Relaxed structures: CdZn5Te6

One point defect at a time was put into CdZn5Te6: Zn vacancy (site 5 of 5); Te vacancy (site 5 of 6); Zn interstitial. The perfect cell has 36 atoms. Its lattice was held, and the atoms relaxed.

A neutral Zn vacancy (site 5 of 5) in CdZn5Te6 (P3m1), 36-atom cell, relaxed in r2SCAN:
{"group": "P31m", "cell": {"a": 7.567, "c": 21.504}, "sites": [["Cd", "3c", 0, 0.3337, 0.2449], ["Te", "1a", 0, 0, 0.3005], ["Te", "1a", 0, 0, 0.7959], ["Te", "2b", "1/3", "2/3", 0.3007], ["Te", "2b", "1/3", "2/3", 0.7915], ["Te", "3c", 0, 0.3327, 0.1141], ["Te", "3c", 0, 0.3328, 0.6288], ["Te", "3c", 0, 0.6666, 0.4646], ["Te", "3c", 0, 0.6786, 0.9495], ["Zn", "1a", 0, 0, 0.4239], ["Zn", "2b", "1/3", "2/3", 0.424], ["Zn", "2b", "1/3", "2/3", 0.9179], ["Zn", "3c", 0, 0.327, 0.7542], ["Zn", "3c", 0, 0.6656, 0.0709], ["Zn", "3c", 0, 0.6668, 0.5889]]}

A neutral Zn vacancy (site 5 of 5) in CdZn5Te6 (P3m1), 36-atom cell, relaxed in PBEsol:
{"group": "P31m", "cell": {"a": 7.506, "c": 21.315}, "sites": [["Cd", "3c", 0, 0.3337, 0.7558], ["Te", "1a", 0, 0, 0.2002], ["Te", "1a", 0, 0, 0.7001], ["Te", "2b", "1/3", "2/3", 0.2081], ["Te", "2b", "1/3", "2/3", 0.6999], ["Te", "3c", 0, 0.3323, 0.3704], ["Te", "3c", 0, 0.3329, 0.8866], ["Te", "3c", 0, 0.6665, 0.5353], ["Te", "3c", 0, 0.6845, 0.0518], ["Zn", "1a", 0, 0, 0.5763], ["Zn", "2b", "1/3", "2/3", 0.0814], ["Zn", "2b", "1/3", "2/3", 0.5763], ["Zn", "3c", 0, 0.3253, 0.2448], ["Zn", "3c", 0, 0.6658, 0.9299], ["Zn", "3c", 0, 0.6664, 0.4106]]}

A neutral Te vacancy (site 5 of 6) in CdZn5Te6 (P3m1), 36-atom cell, relaxed in r2SCAN:
35
Lattice="0 7.5673 0 -6.5535 3.7836 0 0 0 21.504" pbc="T T T"
Zn -4.589 5.167 1.479
Zn -2.331 1.372 1.637
Zn -0.173 5.109 1.637
Te -2.392 3.898 2.47
Te -4.519 7.647 2.476
Te -0.148 7.651 2.476
Cd -0.031 0.025 5.299
Cd -2.242 3.812 5.3
Cd -4.41 7.574 5.299
Te -0.039 2.54 6.484
Te -2.214 6.328 6.487
Te -4.407 10.097 6.487
Zn -4.322 2.5 9.132
Zn -6.488 6.263 9.133
Zn -2.146 6.27 9.132
Te -2.128 1.236 9.993
Te -6.508 8.785 9.993
Te -4.295 4.997 10.059
Zn -2.087 1.304 12.634
Zn -6.546 8.715 12.634
Zn -4.112 4.892 12.742
Te -6.448 3.725 13.44
Te -4.269 7.498 13.44
Te -1.997 3.67 13.803
Zn -3.818 7.843 15.943
Zn -6.52 10.729 15.943
Zn -1.523 3.397 16.974
Te -4.292 2.536 17.072
Te -2.162 6.225 17.072
Zn -0.416 2.758 19.13
Zn -2.39 6.461 19.73
Zn -4.61 10.183 19.73
Te -4.705 5.234 20.294
Te -2.372 1.416 20.5
Te -0.232 5.123 20.5

A neutral Te vacancy (site 5 of 6) in CdZn5Te6 (P3m1), 36-atom cell, relaxed in PBEsol:
35
Lattice="0 7.506 0 -6.5004 3.753 0 0 0 21.3154" pbc="T T T"
Zn -4.547 5.122 1.465
Zn -2.301 1.36 1.617
Zn -0.165 5.058 1.617
Te -2.369 3.865 2.448
Te -4.473 7.584 2.451
Te -0.141 7.581 2.451
Cd -0.036 0.028 5.248
Cd -4.38 7.516 5.248
Cd -2.232 3.786 5.254
Te -0.045 2.523 6.425
Te -2.202 6.283 6.429
Te -4.379 10.017 6.429
Zn -4.293 2.481 9.056
Zn -6.435 6.212 9.056
Zn -2.133 6.223 9.056
Te -2.115 1.231 9.912
Te -6.461 8.715 9.912
Te -4.261 4.957 9.983
Zn -2.072 1.296 12.538
Zn -6.496 8.645 12.538
Zn -4.078 4.852 12.651
Te -6.397 3.697 13.321
Te -4.238 7.437 13.321
Te -1.977 3.639 13.728
Zn -3.8 7.779 15.819
Zn -6.474 10.654 15.819
Zn -1.486 3.355 16.758
Te -4.235 2.543 16.922
Te -2.157 6.142 16.922
Zn -0.402 2.73 18.931
Zn -2.373 6.407 19.554
Zn -4.572 10.104 19.554
Te -4.678 5.198 20.111
Te -2.341 1.411 20.306
Te -0.23 5.068 20.306

A neutral Zn interstitial in CdZn5Te6 (P3m1), 36-atom cell, relaxed in r2SCAN:
{"group": "P31m", "cell": {"a": 7.567, "c": 21.504}, "sites": [["Cd", "3c", 0, 0.6618, 0.2495], ["Te", "1a", 0, 0, 0.4662], ["Te", "1a", 0, 0, 0.9545], ["Te", "2b", "1/3", "2/3", 0.4682], ["Te", "2b", "1/3", "2/3", 0.9502], ["Te", "3c", 0, 0.3327, 0.7903], ["Te", "3c", 0, 0.3356, 0.3066], ["Te", "3c", 0, 0.6549, 0.1143], ["Te", "3c", 0, 0.6672, 0.6289], ["Zn", "1a", 0, 0, 0.0777], ["Zn", "1a", 0, 0, 0.2018], ["Zn", "1a", 0, 0, 0.5888], ["Zn", "2b", "1/3", "2/3", 0.0718], ["Zn", "2b", "1/3", "2/3", 0.5905], ["Zn", "3c", 0, 0.3311, 0.9127], ["Zn", "3c", 0, 0.3361, 0.429], ["Zn", "3c", 0, 0.6666, 0.7513]]}

A neutral Zn interstitial in CdZn5Te6 (P3m1), 36-atom cell, relaxed in PBEsol:
{"group": "P31m", "cell": {"a": 7.506, "c": 21.315}, "sites": [["Cd", "3c", 0, 0.6576, 0.7513], ["Te", "1a", 0, 0, 0.0444], ["Te", "1a", 0, 0, 0.5342], ["Te", "2b", "1/3", "2/3", 0.0498], ["Te", "2b", "1/3", "2/3", 0.5323], ["Te", "3c", 0, 0.3321, 0.6941], ["Te", "3c", 0, 0.3326, 0.2096], ["Te", "3c", 0, 0.6549, 0.8855], ["Te", "3c", 0, 0.6672, 0.3713], ["Zn", "1a", 0, 0, 0.4113], ["Zn", "1a", 0, 0, 0.7962], ["Zn", "1a", 0, 0, 0.9205], ["Zn", "2b", "1/3", "2/3", 0.4097], ["Zn", "2b", "1/3", "2/3", 0.9281], ["Zn", "3c", 0, 0.3303, 0.087], ["Zn", "3c", 0, 0.336, 0.5714], ["Zn", "3c", 0, 0.6665, 0.2486]]}
